Relaxed structures: LaSbP2

Films of LaSbP2 with (010) faces were cut to different thicknesses. Each has the bulk's composition, and bare surfaces. Indices refer to the conventional cell of the ordered crystal (Cm). The in-plane lattice was held at the bulk's, and all atoms relaxed.

LaSbP2 (Cm), relaxed in PBEsol:
{"group": "Cm", "cell": {"a": 11.086, "b": 3.964, "c": 4.273, "beta": 91.42}, "sites": [["La", "2a", 0.001, 0, 0.9994], ["P", "2a", 0.2183, 0.5, 0.9626], ["P", "2a", 0.458, 0, 0.4975], ["Sb", "2a", 0.2365, 0, 0.5391]]}

The (010) surface of LaSbP2 (Cm), 4.0 Å film, relaxed in r2SCAN (doubtful: the cells may differ in a second way, such as a distortion that only some of them made, so their differences needn't come from the stated change):
8
Lattice="4.3553 -0.003 0 -0.2936 11.3646 0 0 0 14.9851" pbc="T T F"
P 2.141 0.914 5.199
Sb 2.131 2.973 6.526
La 4.318 0.105 6.821
P -0.192 8.345 6.84
P -0.045 2.663 8.145
La 4.171 5.787 8.165
Sb 1.984 8.655 8.459
P 1.994 6.597 9.786

The (010) surface of LaSbP2 (Cm), 4.0 Å film, relaxed in PBEsol (doubtful: the cells may differ in a second way, such as a distortion that only some of them made, so their differences needn't come from the stated change):
8
Lattice="4.2725 0.0012 0 -0.2773 11.0813 0 0 0 14.9851" pbc="T T F"
P 2.104 0.944 5.192
Sb 2.089 2.923 6.633
P -0.183 8.084 6.745
La 4.239 0.087 6.808
P -0.044 2.543 8.24
La 4.101 5.628 8.177
Sb 1.95 8.464 8.352
P 1.965 6.484 9.793

The (010) surface of LaSbP2 (Cm), 7.9 Å film, relaxed in r2SCAN (doubtful: the cells may differ in a second way, such as a distortion that only some of them made, so their differences needn't come from the stated change):
16
Lattice="4.3553 -0.003 0 -0.2936 11.3646 0 0 0 18.9552" pbc="T T F"
P 2.146 0.655 6.162
P -0.204 8.668 6.419
Sb 2.113 2.942 6.88
La 4.204 5.76 6.855
La 4.339 0.039 8.011
Sb 1.964 8.572 7.992
P -0.072 3.228 8.463
P 2.012 6.175 8.671
P 2.159 0.493 10.284
P -0.219 8.91 10.492
La 4.192 5.721 10.944
Sb 2.11 2.889 10.963
La 4.351 0.078 12.1
Sb 1.966 8.624 12.075
P -0.057 2.986 12.536
P 1.999 6.337 12.793

The (010) surface of LaSbP2 (Cm), 7.9 Å film, relaxed in PBEsol (doubtful: the cells may differ in a second way, such as a distortion that only some of them made, so their differences needn't come from the stated change):
16
Lattice="4.2725 0.0012 0 -0.2773 11.0813 0 0 0 18.9552" pbc="T T F"
P 2.115 0.589 6.246
P -0.205 8.499 6.415
La -0.133 5.612 6.83
Sb 2.071 2.876 6.993
Sb 1.919 8.402 7.999
La 4.267 0.011 8.116
P -0.07 3.179 8.583
P 1.986 5.99 8.657
P 2.125 0.449 10.298
P -0.209 8.719 10.372
La 4.128 5.551 10.839
Sb 2.057 2.861 10.956
Sb 1.933 8.416 11.962
La 0.006 0.072 12.125
P -0.066 2.958 12.54
P 1.976 6.129 12.709

The (010) surface of LaSbP2 (Cm), 11.9 Å film, relaxed in r2SCAN (doubtful: the cells may differ in a second way, such as a distortion that only some of them made, so their differences needn't come from the stated change):
24
Lattice="4.3553 -0.003 0 -0.2936 11.3646 0 0 0 22.9253" pbc="T T F"
P 2.14 0.632 6.226
P -0.2 8.71 6.322
La -0.144 5.784 6.657
Sb 2.109 2.936 6.846
Sb 1.963 8.592 7.867
La 4.338 0.049 8.138
P -0.085 3.3 8.401
P 2.022 6.178 8.471
P 2.155 0.517 10.351
P -0.214 8.825 10.425
La 4.207 5.613 10.607
Sb 2.107 2.924 10.943
Sb 1.96 8.606 11.982
La 4.061 11.295 12.319
P -0.067 3.143 12.5
P 2.008 6.199 12.574
P 2.168 0.495 14.454
P -0.231 8.982 14.524
La 4.191 5.732 14.787
Sb 2.109 2.91 15.058
Sb 1.962 8.619 16.079
La 0.003 0.102 16.268
P -0.054 3.028 16.604
P 1.994 6.314 16.699

The (010) surface of LaSbP2 (Cm), 11.9 Å film, relaxed in PBEsol (doubtful: the cells may differ in a second way, such as a distortion that only some of them made, so their differences needn't come from the stated change):
24
Lattice="4.2725 0.0012 0 -0.2773 11.0813 0 0 0 22.9253" pbc="T T F"
P 2.107 0.552 6.279
P -0.2 8.534 6.388
La -0.127 5.628 6.703
Sb 2.07 2.853 6.946
Sb 1.922 8.404 7.952
La 4.263 0.03 8.217
P -0.08 3.222 8.526
P 1.997 5.972 8.524
P 2.123 0.488 10.355
P -0.211 8.646 10.387
La -0.135 5.5 10.61
Sb 2.058 2.904 10.946
Sb 1.92 8.445 11.979
La -0.273 11.041 12.315
P -0.072 3.106 12.539
P 1.984 6.029 12.57
P 2.136 0.431 14.401
P -0.218 8.762 14.399
La 4.125 5.571 14.709
Sb 2.061 2.863 14.973
Sb 1.931 8.393 15.979
La 0.012 0.087 16.223
P -0.061 2.994 16.538
P 1.968 6.092 16.646

The (010) surface of LaSbP2 (Cm), 15.9 Å film, relaxed in r2SCAN (doubtful: the cells may differ in a second way, such as a distortion that only some of them made, so their differences needn't come from the stated change):
32
Lattice="4.3553 -0.003 0 -0.2936 11.3646 0 0 0 26.8954" pbc="T T F"
P 2.137 0.614 6.197
P -0.199 8.721 6.235
La -0.142 5.79 6.553
Sb 2.108 2.925 6.778
Sb 1.961 8.605 7.77
La 4.335 0.048 8.131
P 4.268 3.308 8.323
P 2.025 6.186 8.363
P 2.149 0.521 10.338
P -0.212 8.854 10.353
La -0.143 5.62 10.471
Sb 2.106 2.934 10.871
Sb 1.96 8.622 11.89
P -0.073 3.175 12.424
P 2.016 6.204 12.436
La 4.058 11.318 12.366
P 2.163 0.522 14.459
La 4.204 5.636 14.529
P -0.22 8.858 14.472
Sb 2.107 2.94 15.006
Sb 1.959 8.616 16.024
La -0.29 11.302 16.424
P -0.065 3.172 16.543
P 2.003 6.204 16.557
P 2.172 0.504 18.533
P 4.122 8.991 18.572
La 4.188 5.73 18.765
Sb 2.107 2.923 19.125
Sb 1.961 8.607 20.117
La 0.005 0.107 20.343
P -0.053 3.039 20.661
P 1.991 6.296 20.698

The (010) surface of LaSbP2 (Cm), 15.9 Å film, relaxed in PBEsol (doubtful: the cells may differ in a second way, such as a distortion that only some of them made, so their differences needn't come from the stated change):
32
Lattice="4.2725 0.0012 0 -0.2773 11.0813 0 0 0 26.8954" pbc="T T F"
P 2.103 0.536 6.263
P -0.198 8.548 6.346
La -0.124 5.635 6.643
Sb 2.068 2.84 6.904
Sb 1.92 8.413 7.902
La 4.26 0.032 8.221
P 4.188 3.227 8.475
P 2.001 5.975 8.461
P 2.118 0.479 10.359
P -0.209 8.663 10.357
La -0.129 5.499 10.525
Sb 2.061 2.9 10.897
Sb 1.921 8.448 11.932
La -0.276 11.051 12.374
P -0.073 3.119 12.487
P 1.992 6.028 12.481
P 2.131 0.487 14.414
P -0.212 8.659 14.409
La -0.137 5.511 14.522
Sb 2.059 2.908 14.963
Sb 1.922 8.441 15.999
La -0.268 11.039 16.371
P -0.07 3.122 16.539
P 1.979 6.019 16.537
P 2.14 0.435 18.435
P 4.049 8.768 18.42
La 4.121 5.573 18.674
Sb 2.059 2.872 18.993
Sb 1.929 8.381 19.992
La 0.015 0.094 20.253
P -0.06 3.007 20.549
P 1.964 6.076 20.632
